Relaxed structures: SrPbTi2S6

Hydrostatic pressure was applied to SrPbTi2S6. The atoms and the lattice relaxed at each pressure.

SrPbTi2S6 (P4/mmm), at 1 GPa, relaxed in PBEsol (GPAW):
{"group": "P4/mmm", "cell": {"a": 4.69, "c": 9.394}, "sites": [["Pb", "1a", 0, 0, 0], ["S", "1c", 0.5, 0.5, 0], ["S", "1d", 0.5, 0.5, 0.5], ["S", "4i", 0, 0.5, 0.248], ["Sr", "1b", 0, 0, 0.5], ["Ti", "2h", 0.5, 0.5, 0.2503]]}

SrPbTi2S6 (P4/mmm), at 2 GPa, relaxed in PBEsol (GPAW):
{"group": "P4/mmm", "cell": {"a": 4.673, "c": 9.359}, "sites": [["Pb", "1a", 0, 0, 0], ["S", "1c", 0.5, 0.5, 0], ["S", "1d", 0.5, 0.5, 0.5], ["S", "4i", 0, 0.5, 0.2481], ["Sr", "1b", 0, 0, 0.5], ["Ti", "2h", 0.5, 0.5, 0.2503]]}

SrPbTi2S6 (P4/mmm), at 3 GPa, relaxed in PBEsol (GPAW):
{"group": "P4/mmm", "cell": {"a": 4.656, "c": 9.326}, "sites": [["Pb", "1a", 0, 0, 0], ["S", "1c", 0.5, 0.5, 0], ["S", "1d", 0.5, 0.5, 0.5], ["S", "4i", 0, 0.5, 0.2481], ["Sr", "1b", 0, 0, 0.5], ["Ti", "2h", 0.5, 0.5, 0.2504]]}
